Relaxed structures: In4AsP3

In In4AsP3, one As atom in 4 was replaced by N, Se or Sn. All runs used one cell of 32 atoms, in which the atoms and the lattice relaxed.

N substituting for As in In4AsP3 (P-43m), 1 in 4, relaxed in r2SCAN (VASP):
{"group": "I-43m", "cell": {"a": 11.761}, "sites": [["As", "6b", 0, 0, 0.5], ["In", "8c", 0.1098, 0.1098, 0.8902], ["In", "24g", 0.1267, 0.3701, 0.6299], ["N", "2a", 0, 0, 0], ["P", "24g", 0.0001, 0.2445, 0.7555]]}

N substituting for As in In4AsP3 (P-43m), 1 in 4, relaxed in PBEsol (VASP):
{"group": "I-43m", "cell": {"a": 11.712}, "sites": [["As", "6b", 0, 0, 0.5], ["In", "8c", 0.1096, 0.1096, 0.8904], ["In", "24g", 0.1268, 0.3699, 0.6301], ["N", "2a", 0, 0, 0], ["P", "24g", 0.0003, 0.2444, 0.7556]]}

Se substituting for As in In4AsP3 (P-43m), 1 in 4, relaxed in r2SCAN (VASP):
{"group": "I-43m", "cell": {"a": 11.957}, "sites": [["As", "6b", 0, 0, 0.5], ["In", "8c", 0.1319, 0.1319, 0.8681], ["In", "24g", 0.1263, 0.373, 0.627], ["P", "24g", 0.0013, 0.2502, 0.2502], ["Se", "2a", 0, 0, 0]]}

Se substituting for As in In4AsP3 (P-43m), 1 in 4, relaxed in PBEsol (VASP):
{"group": "I-43m", "cell": {"a": 11.906}, "sites": [["As", "6b", 0, 0, 0.5], ["In", "8c", 0.1318, 0.1318, 0.8682], ["In", "24g", 0.1264, 0.3729, 0.6271], ["P", "24g", 0.0014, 0.2502, 0.2502], ["Se", "2a", 0, 0, 0]]}

Sn substituting for As in In4AsP3 (P-43m), 1 in 4, relaxed in r2SCAN (VASP):
{"group": "I-43m", "cell": {"a": 11.965}, "sites": [["As", "6b", 0, 0, 0.5], ["In", "8c", 0.1316, 0.1316, 0.8684], ["In", "24g", 0.1257, 0.1257, 0.3724], ["P", "24g", 0.0003, 0.2521, 0.7479], ["Sn", "2a", 0, 0, 0]]}

Sn substituting for As in In4AsP3 (P-43m), 1 in 4, relaxed in PBEsol (VASP):
{"group": "I-43m", "cell": {"a": 11.913}, "sites": [["As", "6b", 0, 0, 0.5], ["In", "8c", 0.1316, 0.1316, 0.8684], ["In", "24g", 0.1259, 0.1259, 0.3723], ["P", "24g", 0.0004, 0.252, 0.748], ["Sn", "2a", 0, 0, 0]]}
